Relaxed structures: Sc4SnBiN2

In Sc4SnBiN2, one N atom in 8 was replaced by C, O or P. All runs used one cell of 32 atoms, in which the atoms and the lattice relaxed.

Sc4SnBiN2 (P-6m2), relaxed in HSE06:
{"group": "P-6m2", "cell": {"a": 3.326, "c": 14.351}, "sites": [["Bi", "1d", "1/3", "2/3", 0.5], ["N", "2i", "2/3", "1/3", 0.2503], ["Sc", "2g", 0, 0, 0.3291], ["Sc", "2h", "1/3", "2/3", 0.1679], ["Sn", "1a", 0, 0, 0]]}

C substituting for N in Sc4SnBiN2 (P-6m2), 1 in 8, relaxed in r2SCAN:
{"group": "P3m1", "cell": {"a": 6.698, "c": 14.378}, "sites": [["Bi", "1b", "1/3", "2/3", 0.5012], ["Bi", "3d", 0.3337, 0.1668, 0.5007], ["C", "1a", 0, 0, 0.2509], ["N", "1a", 0, 0, 0.7496], ["N", "3d", 0, 0.5, 0.2505], ["N", "3d", 0.0001, 0.5, 0.7495], ["Sc", "1b", "1/3", "2/3", 0.1675], ["Sc", "1b", "1/3", "2/3", 0.832], ["Sc", "1c", "2/3", "1/3", 0.329], ["Sc", "1c", "2/3", "1/3", 0.6711], ["Sc", "3d", 0.1665, 0.3331, 0.671], ["Sc", "3d", 0.1675, 0.335, 0.3299], ["Sc", "3d", 0.3334, 0.1667, 0.8323], ["Sc", "3d", 0.3351, 0.1675, 0.1667], ["Sn", "1c", "2/3", "1/3", 0.9988], ["Sn", "3d", 0.1673, 0.3346, 0.9992]]}

C substituting for N in Sc4SnBiN2 (P-6m2), 1 in 8, relaxed in PBEsol:
{"group": "P3m1", "cell": {"a": 6.618, "c": 14.352}, "sites": [["Bi", "1b", "1/3", "2/3", 0.5012], ["Bi", "3d", 0.3335, 0.1667, 0.5006], ["C", "1a", 0, 0, 0.2504], ["N", "1a", 0, 0, 0.7503], ["N", "3d", 0, 0.5, 0.2498], ["N", "3d", 0.0001, 0.5, 0.7502], ["Sc", "1b", "1/3", "2/3", 0.1678], ["Sc", "1b", "1/3", "2/3", 0.8317], ["Sc", "1c", "2/3", "1/3", 0.3285], ["Sc", "1c", "2/3", "1/3", 0.6715], ["Sc", "3d", 0.1665, 0.3331, 0.6715], ["Sc", "3d", 0.1678, 0.3357, 0.3295], ["Sc", "3d", 0.3334, 0.1667, 0.832], ["Sc", "3d", 0.3355, 0.1677, 0.167], ["Sn", "1c", "2/3", "1/3", 0.9988], ["Sn", "3d", 0.1671, 0.3341, 0.9993]]}

C substituting for N in Sc4SnBiN2 (P-6m2), 1 in 8, relaxed in r2SCAN+D3(BJ):
{"group": "P3m1", "cell": {"a": 6.661, "c": 14.292}, "sites": [["Bi", "1b", "1/3", "2/3", 0.5012], ["Bi", "3d", 0.3337, 0.1668, 0.5007], ["C", "1a", 0, 0, 0.251], ["N", "1a", 0, 0, 0.7496], ["N", "3d", 0.0001, 0.5, 0.2506], ["N", "3d", 0.0001, 0.5, 0.7494], ["Sc", "1b", "1/3", "2/3", 0.1673], ["Sc", "1b", "1/3", "2/3", 0.8322], ["Sc", "1c", "2/3", "1/3", 0.3295], ["Sc", "1c", "2/3", "1/3", 0.6706], ["Sc", "3d", 0.1665, 0.3331, 0.6705], ["Sc", "3d", 0.1675, 0.3351, 0.3305], ["Sc", "3d", 0.3333, 0.1667, 0.8326], ["Sc", "3d", 0.3352, 0.1676, 0.1665], ["Sn", "1c", "2/3", "1/3", 0.9988], ["Sn", "3d", 0.1672, 0.3345, 0.9993]]}

C substituting for N in Sc4SnBiN2 (P-6m2), 1 in 8, relaxed in HSE06:
{"group": "P3m1", "cell": {"a": 6.672, "c": 14.37}, "sites": [["Bi", "1b", "1/3", "2/3", 0.5012], ["Bi", "3d", 0.3336, 0.1668, 0.5007], ["C", "1a", 0, 0, 0.2509], ["N", "1a", 0, 0, 0.7497], ["N", "3d", 0, 0.5, 0.2504], ["N", "3d", 0.0001, 0.5001, 0.7496], ["Sc", "1b", "1/3", "2/3", 0.1676], ["Sc", "1b", "1/3", "2/3", 0.8318], ["Sc", "1c", "2/3", "1/3", 0.329], ["Sc", "1c", "2/3", "1/3", 0.6711], ["Sc", "3d", 0.1665, 0.333, 0.671], ["Sc", "3d", 0.1675, 0.3349, 0.3299], ["Sc", "3d", 0.3334, 0.1667, 0.8322], ["Sc", "3d", 0.335, 0.1675, 0.1669], ["Sn", "1c", "2/3", "1/3", 0.9988], ["Sn", "3d", 0.1671, 0.3343, 0.9992]]}

O substituting for N in Sc4SnBiN2 (P-6m2), 1 in 8, relaxed in r2SCAN:
{"group": "P3m1", "cell": {"a": 6.683, "c": 14.314}, "sites": [["Bi", "1b", "1/3", "2/3", 0.4998], ["Bi", "3d", 0.3329, 0.1665, 0.4995], ["N", "1a", 0, 0, 0.7496], ["N", "3d", 0.5, 0.0001, 0.7498], ["N", "3d", 0.5002, 0.0005, 0.2501], ["O", "1a", 0, 0, 0.2502], ["Sc", "1b", "1/3", "2/3", 0.1677], ["Sc", "1b", "1/3", "2/3", 0.8326], ["Sc", "1c", "2/3", "1/3", 0.3295], ["Sc", "1c", "2/3", "1/3", 0.6705], ["Sc", "3d", 0.1667, 0.3333, 0.6706], ["Sc", "3d", 0.1696, 0.3391, 0.3296], ["Sc", "3d", 0.3331, 0.1666, 0.8324], ["Sc", "3d", 0.3388, 0.1694, 0.1677], ["Sn", "1c", "2/3", "1/3", 0.0001], ["Sn", "3d", 0.1661, 0.3321, 0.0004]]}

O substituting for N in Sc4SnBiN2 (P-6m2), 1 in 8, relaxed in PBEsol:
{"group": "P3m1", "cell": {"a": 6.606, "c": 14.281}, "sites": [["Bi", "1b", "1/3", "2/3", 0.4997], ["Bi", "3d", 0.3331, 0.1666, 0.4995], ["N", "1a", 0, 0, 0.7503], ["N", "3d", 0.5, 0, 0.7505], ["N", "3d", 0.5001, 0.0002, 0.2494], ["O", "1a", 0, 0, 0.2494], ["Sc", "1b", "1/3", "2/3", 0.1678], ["Sc", "1b", "1/3", "2/3", 0.8323], ["Sc", "1c", "2/3", "1/3", 0.3291], ["Sc", "1c", "2/3", "1/3", 0.6711], ["Sc", "3d", 0.1667, 0.3333, 0.6711], ["Sc", "3d", 0.1689, 0.3378, 0.329], ["Sc", "3d", 0.3332, 0.1666, 0.8322], ["Sc", "3d", 0.338, 0.169, 0.1679], ["Sn", "1c", "2/3", "1/3", 0.0002], ["Sn", "3d", 0.1662, 0.3325, 0.0004]]}

O substituting for N in Sc4SnBiN2 (P-6m2), 1 in 8, relaxed in r2SCAN+D3(BJ):
{"group": "P3m1", "cell": {"a": 6.645, "c": 14.235}, "sites": [["Bi", "1b", "1/3", "2/3", 0.4998], ["Bi", "3d", 0.3329, 0.1665, 0.4995], ["N", "1a", 0, 0, 0.7495], ["N", "3d", 0.5, 0.0001, 0.7497], ["N", "3d", 0.5002, 0.0004, 0.2502], ["O", "1a", 0, 0, 0.25], ["Sc", "1b", "1/3", "2/3", 0.1675], ["Sc", "1b", "1/3", "2/3", 0.8329], ["Sc", "1c", "2/3", "1/3", 0.33], ["Sc", "1c", "2/3", "1/3", 0.6701], ["Sc", "3d", 0.1667, 0.3334, 0.6702], ["Sc", "3d", 0.1694, 0.3387, 0.33], ["Sc", "3d", 0.3331, 0.1666, 0.8326], ["Sc", "3d", 0.3383, 0.1692, 0.1675], ["Sn", "1c", "2/3", "1/3", 0.0001], ["Sn", "3d", 0.1661, 0.3322, 0.0004]]}

O substituting for N in Sc4SnBiN2 (P-6m2), 1 in 8, relaxed in HSE06:
{"group": "P3m1", "cell": {"a": 6.656, "c": 14.315}, "sites": [["Bi", "1b", "1/3", "2/3", 0.5], ["Bi", "3d", 0.3329, 0.1665, 0.4995], ["N", "1a", 0, 0, 0.7497], ["N", "3d", 0.5001, 0.0001, 0.7499], ["N", "3d", 0.5003, 0.0006, 0.2499], ["O", "1a", 0, 0, 0.2499], ["Sc", "1b", "1/3", "2/3", 0.168], ["Sc", "1b", "1/3", "2/3", 0.8324], ["Sc", "1c", "2/3", "1/3", 0.3293], ["Sc", "1c", "2/3", "1/3", 0.6706], ["Sc", "3d", 0.1667, 0.3334, 0.6707], ["Sc", "3d", 0.1698, 0.3397, 0.3294], ["Sc", "3d", 0.3331, 0.1666, 0.8322], ["Sc", "3d", 0.339, 0.1695, 0.168], ["Sn", "1c", "2/3", "1/3", 0], ["Sn", "3d", 0.1661, 0.3322, 0.0004]]}

P substituting for N in Sc4SnBiN2 (P-6m2), 1 in 8, relaxed in r2SCAN:
{"group": "P3m1", "cell": {"a": 6.78, "c": 14.408}, "sites": [["Bi", "1b", "1/3", "2/3", 0.507], ["Bi", "3d", 0.3339, 0.1669, 0.5016], ["N", "1a", 0, 0, 0.7499], ["N", "3d", 0.5, 0, 0.7494], ["N", "3d", 0.5015, 0.0029, 0.2501], ["P", "1a", 0, 0, 0.2506], ["Sc", "1b", "1/3", "2/3", 0.168], ["Sc", "1b", "1/3", "2/3", 0.8309], ["Sc", "1c", "2/3", "1/3", 0.3286], ["Sc", "1c", "2/3", "1/3", 0.6716], ["Sc", "3d", 0.166, 0.332, 0.6718], ["Sc", "3d", 0.1817, 0.3635, 0.3341], ["Sc", "3d", 0.3328, 0.1664, 0.8319], ["Sc", "3d", 0.3594, 0.1797, 0.1626], ["Sn", "1c", "2/3", "1/3", 0.9937], ["Sn", "3d", 0.1681, 0.3361, 0.9984]]}

P substituting for N in Sc4SnBiN2 (P-6m2), 1 in 8, relaxed in PBEsol:
{"group": "P3m1", "cell": {"a": 6.697, "c": 14.38}, "sites": [["Bi", "1b", "1/3", "2/3", 0.5068], ["Bi", "3d", 0.3336, 0.1668, 0.5014], ["N", "1a", 0, 0, 0.7505], ["N", "3d", 0, 0.5, 0.7501], ["N", "3d", 0.5009, 0.0017, 0.2496], ["P", "1a", 0, 0, 0.2499], ["Sc", "1b", "1/3", "2/3", 0.1679], ["Sc", "1b", "1/3", "2/3", 0.8307], ["Sc", "1c", "2/3", "1/3", 0.3284], ["Sc", "1c", "2/3", "1/3", 0.6721], ["Sc", "3d", 0.166, 0.332, 0.6724], ["Sc", "3d", 0.1812, 0.3625, 0.3337], ["Sc", "3d", 0.3329, 0.1664, 0.8314], ["Sc", "3d", 0.3597, 0.1799, 0.1629], ["Sn", "1c", "2/3", "1/3", 0.9937], ["Sn", "3d", 0.1674, 0.3348, 0.9985]]}

P substituting for N in Sc4SnBiN2 (P-6m2), 1 in 8, relaxed in r2SCAN+D3(BJ):
{"group": "P3m1", "cell": {"a": 6.741, "c": 14.321}, "sites": [["Bi", "1b", "1/3", "2/3", 0.507], ["Bi", "3d", 0.3339, 0.1669, 0.5016], ["N", "1a", 0, 0, 0.7498], ["N", "3d", 0.5, 0.0001, 0.7493], ["N", "3d", 0.5014, 0.0028, 0.2502], ["P", "1a", 0, 0, 0.2506], ["Sc", "1b", "1/3", "2/3", 0.1679], ["Sc", "1b", "1/3", "2/3", 0.8311], ["Sc", "1c", "2/3", "1/3", 0.3292], ["Sc", "1c", "2/3", "1/3", 0.671], ["Sc", "3d", 0.166, 0.3319, 0.6712], ["Sc", "3d", 0.1815, 0.363, 0.3348], ["Sc", "3d", 0.3327, 0.1664, 0.8321], ["Sc", "3d", 0.3592, 0.1796, 0.1623], ["Sn", "1c", "2/3", "1/3", 0.9937], ["Sn", "3d", 0.168, 0.336, 0.9985]]}

P substituting for N in Sc4SnBiN2 (P-6m2), 1 in 8, relaxed in HSE06:
{"group": "P3m1", "cell": {"a": 6.753, "c": 14.412}, "sites": [["Bi", "1b", "1/3", "2/3", 0.5069], ["Bi", "3d", 0.3337, 0.1668, 0.5017], ["N", "1a", 0, 0, 0.75], ["N", "3d", 0.5, 0.0001, 0.7495], ["N", "3d", 0.5017, 0.0034, 0.2499], ["P", "1a", 0, 0, 0.2508], ["Sc", "1b", "1/3", "2/3", 0.1683], ["Sc", "1b", "1/3", "2/3", 0.8309], ["Sc", "1c", "2/3", "1/3", 0.3284], ["Sc", "1c", "2/3", "1/3", 0.6716], ["Sc", "3d", 0.1661, 0.3322, 0.6719], ["Sc", "3d", 0.1819, 0.3638, 0.3338], ["Sc", "3d", 0.3329, 0.1665, 0.8316], ["Sc", "3d", 0.3593, 0.1796, 0.1631], ["Sn", "1c", "2/3", "1/3", 0.9939], ["Sn", "3d", 0.1676, 0.3351, 0.9984]]}
